Relaxed structures: Ta3Si5C8

One point defect at a time was put into Ta3Si5C8: C vacancy (site 8 of 8); Si vacancy (site 4 of 5); Ta vacancy (site 2 of 3). The perfect cell has 32 atoms. Its lattice was held, and the atoms relaxed.

A neutral C vacancy (site 8 of 8) in Ta3Si5C8 (Pm), 32-atom cell, relaxed in r2SCAN:
31
Lattice="0 6.3517 0 -5.7029 3.1758 -0.0559 0.109 -3.1758 10.4545" pbc="T T T"
C -2.969 7.94 0.047
Si -2.835 1.588 1.898
Si -5.672 3.183 1.871
Si -2.7 4.764 1.854
Si -5.672 6.345 1.871
C -3.762 3.199 2.417
C -3.762 6.329 2.417
C -0.939 1.588 2.56
C -0.87 4.764 2.625
Si -0.893 1.588 4.527
Ta -3.758 3.202 4.482
Ta -3.758 6.325 4.482
Si -0.857 4.764 4.567
C -0.03 0.02 5.188
C -2.7 1.588 5.209
C -0.03 3.155 5.188
C -2.658 4.764 5.282
Si -2.778 1.588 7.161
Si -2.753 4.764 7.19
Ta 0.022 0.05 7.296
Ta 0.022 3.126 7.296
C -1.98 0.013 7.816
C -4.578 1.588 7.793
C -1.98 3.163 7.816
C -4.488 4.764 7.926
Si -4.617 1.588 9.722
Si -4.621 4.764 9.829
Ta -1.892 0.191 9.874
Ta -1.892 2.985 9.874
C -5.537 -0.008 10.388
C -5.537 3.184 10.388

A neutral C vacancy (site 8 of 8) in Ta3Si5C8 (Pm), 32-atom cell, relaxed in PBEsol:
31
Lattice="0 6.3303 0 -5.6765 3.1651 -0.0516 0.1006 -3.1651 10.4621" pbc="T T T"
C -2.931 7.913 0.038
Si -2.689 4.748 1.848
Si -2.815 1.583 1.91
Si -5.645 3.169 1.88
Si -5.645 6.326 1.88
C -3.747 3.19 2.416
C -3.747 6.305 2.416
C -0.935 1.583 2.561
C -0.872 4.748 2.625
Si -0.898 1.583 4.517
Ta -3.755 3.192 4.488
Ta -3.755 6.303 4.488
Si -0.864 4.748 4.564
C -0.045 0.021 5.2
C -2.698 1.583 5.21
C -0.045 3.144 5.2
C -2.659 4.748 5.285
Si -2.772 1.583 7.15
Si -2.749 4.748 7.19
Ta 0.016 0.033 7.3
Ta 0.016 3.132 7.3
C -1.978 0.017 7.836
C -4.551 1.583 7.819
C -1.978 3.148 7.836
C -4.488 4.748 7.931
Si -4.581 1.583 9.743
Si -4.606 4.748 9.833
Ta -1.884 0.183 9.889
Ta -1.884 2.982 9.889
C -5.513 -0.005 10.401
C -5.513 3.17 10.401

A neutral Si vacancy (site 4 of 5) in Ta3Si5C8 (Pm), 32-atom cell, relaxed in r2SCAN:
31
Lattice="0 6.3517 0 -5.7029 3.1758 -0.0559 0.109 -3.1758 10.4545" pbc="T T T"
C -5.601 3.194 -0.012
C -5.601 6.333 -0.012
C -2.937 4.764 0.086
C -2.976 7.94 0.053
Si 0.001 0.003 1.945
Si -2.861 1.588 1.929
Si 0.001 3.172 1.945
Si -2.841 4.764 1.975
C -3.813 3.17 2.469
C -0.93 4.764 2.539
C -3.813 6.357 2.469
C -0.972 1.588 2.574
Si -0.919 1.588 4.537
Ta -3.762 3.181 4.534
Si -0.898 4.764 4.485
Ta -3.762 6.346 4.534
C -2.679 4.764 4.945
C -0.058 0.009 5.144
C -0.058 3.167 5.144
C -2.683 1.588 5.258
Si -2.713 1.588 7.202
Ta 0.065 0.013 7.272
Ta 0.065 3.163 7.272
C -1.845 0.092 7.83
C -1.845 3.084 7.83
C -4.486 1.588 7.916
C -4.717 4.764 7.98
Ta -1.792 0.003 9.776
Si -4.602 1.588 9.808
Ta -1.792 3.173 9.776
Si -4.633 4.764 9.809

A neutral Si vacancy (site 4 of 5) in Ta3Si5C8 (Pm), 32-atom cell, relaxed in PBEsol:
31
Lattice="0 6.3303 0 -5.6765 3.1651 -0.0516 0.1006 -3.1651 10.4621" pbc="T T T"
C -5.579 3.183 -0.007
C -5.579 6.312 -0.007
C -2.918 4.748 0.092
C -2.954 7.913 0.061
Si -2.845 1.583 1.94
Si -0.005 0.004 1.951
Si -0.005 3.161 1.951
Si -2.827 4.748 1.987
C -3.802 3.16 2.475
C -0.932 4.748 2.545
C -3.802 6.335 2.475
C -0.973 1.583 2.58
Si -0.922 1.583 4.535
Ta -3.757 3.168 4.536
Si -0.897 4.748 4.487
Ta -3.757 6.328 4.536
C -2.675 4.748 4.967
C -0.068 0.009 5.153
C -0.068 3.156 5.153
C -2.68 1.583 5.263
Si -2.701 1.583 7.202
Ta 0.069 0.011 7.271
Ta 0.069 3.154 7.271
C -1.843 0.073 7.825
C -1.843 3.092 7.825
C -4.468 1.583 7.929
C -4.677 4.748 7.987
Ta -1.787 0.003 9.778
Si -4.588 1.583 9.819
Ta -1.787 3.162 9.778
Si -4.619 4.748 9.821

A neutral Ta vacancy (site 2 of 3) in Ta3Si5C8 (Pm), 32-atom cell, relaxed in r2SCAN:
31
Lattice="0 6.3517 0 -5.7029 3.1758 -0.0559 0.109 -3.1758 10.4545" pbc="T T T"
C -5.537 3.176 -0.03
C -5.602 6.352 -0.038
C -2.917 4.78 0.058
C -2.917 7.924 0.058
Si -0.005 0 1.919
Si -2.845 1.563 1.937
Si -2.845 4.789 1.937
Si -0.006 3.176 1.975
C -0.984 1.565 2.547
C -3.794 3.176 2.467
C -0.984 4.787 2.547
C -3.826 6.352 2.5
Si -0.941 1.602 4.509
Ta -3.788 3.176 4.52
Si -0.941 4.749 4.509
Ta -3.855 6.352 4.616
C -0.094 3.176 4.919
C -0.075 0 5.131
C -2.725 1.612 5.283
C -2.725 4.74 5.283
Si -2.771 1.628 7.237
Ta -5.564 3.176 7.227
Si -2.771 4.724 7.237
C -1.909 0 7.793
C -1.912 3.176 7.802
C -4.491 1.645 7.906
C -4.491 4.706 7.906
Si -4.601 1.578 9.731
Ta -1.723 3.176 9.73
Si -4.601 4.773 9.731
Ta -1.784 0 9.807

A neutral Ta vacancy (site 2 of 3) in Ta3Si5C8 (Pm), 32-atom cell, relaxed in PBEsol:
31
Lattice="0 6.3303 0 -5.6765 3.1651 -0.0516 0.1006 -3.1651 10.4621" pbc="T T T"
C -5.513 3.165 -0.017
C -5.579 6.33 -0.024
C -2.897 4.764 0.062
C -2.897 7.897 0.062
Si -0.009 0 1.929
Si -2.832 1.559 1.945
Si -2.832 4.771 1.945
Si -0.012 3.165 1.985
C -3.783 3.165 2.469
C -3.816 6.33 2.501
C -0.984 1.56 2.554
C -0.984 4.77 2.554
Si -0.942 1.596 4.509
Ta -3.783 3.165 4.521
Si -0.942 4.734 4.509
Ta -3.831 6.33 4.606
C -0.092 3.165 4.934
C -0.088 0 5.136
C -2.72 1.609 5.288
C -2.72 4.721 5.288
Si -2.76 1.621 7.236
Ta -5.549 3.165 7.22
Si -2.76 4.71 7.236
C -1.9 0 7.785
C -1.891 3.165 7.799
C -4.48 1.637 7.923
C -4.48 4.693 7.923
Ta -1.717 3.165 9.738
Ta -1.779 0 9.803
Si -4.588 1.576 9.753
Si -4.588 4.754 9.753
